Relaxed structures: BaBiO3

The crystal structure of BaBiO3 was changed from C2/m to Fm-3m or Pm-3m. The composition was held, and the atoms and the lattice relaxed within each structure's symmetry.

BaBiO3 (C2/m), relaxed in revTPSS (VASP):
{"group": "C2/m", "cell": {"a": 10.667, "b": 6.164, "c": 6.225, "beta": 125.35}, "sites": [["Ba", "4i", 0.2489, 0, 0.7417], ["Bi", "2a", 0, 0, 0], ["Bi", "2d", 0, 0.5, 0.5], ["O", "4i", 0.2417, 0.5, 0.8159], ["O", "8j", 0.0411, 0.2555, 0.3004]]}

BaBiO3 (C2/m), relaxed in vdW-DF2 (SIESTA):
{"group": "C2/m", "cell": {"a": 11.058, "b": 6.386, "c": 6.458, "beta": 125.24}, "sites": [["Ba", "4i", 0.249, 0, 0.7383], ["Bi", "2a", 0, 0, 0], ["Bi", "2d", 0, 0.5, 0.5], ["O", "4i", 0.2432, 0.5, 0.8321], ["O", "8j", 0.0512, 0.2537, 0.3085]]}

BaBiO3 (Fm-3m), unstable to distortion according to a learned potential, relaxed in r2SCAN (VASP):
{"group": "Fm-3m", "cell": {"a": 8.752}, "sites": [["Ba", "8c", 0.25, 0.25, 0.25], ["Bi", "4a", 0, 0, 0], ["Bi", "4b", 0, 0, 0.5], ["O", "24e", 0, 0, 0.2575]]}

BaBiO3 (Fm-3m), unstable to distortion according to a learned potential, relaxed in revTPSS (VASP):
{"group": "Fm-3m", "cell": {"a": 8.771}, "sites": [["Ba", "8c", 0.25, 0.25, 0.25], ["Bi", "4a", 0, 0, 0], ["Bi", "4b", 0, 0, 0.5], ["O", "24e", 0, 0, 0.2558]]}

BaBiO3 (Pm-3m), unstable to distortion according to a learned potential, relaxed in revTPSS (VASP):
{"group": "Pm-3m", "cell": {"a": 4.384}, "sites": [["Ba", "1b", 0.5, 0.5, 0.5], ["Bi", "1a", 0, 0, 0], ["O", "3d", 0, 0, 0.5]]}

BaBiO3 (Pm-3m), unstable to distortion according to a learned potential, relaxed in vdW-DF2 (SIESTA):
{"group": "Pm-3m", "cell": {"a": 4.542}, "sites": [["Ba", "1b", 0.5, 0.5, 0.5], ["Bi", "1a", 0, 0, 0], ["O", "3d", 0, 0, 0.5]]}
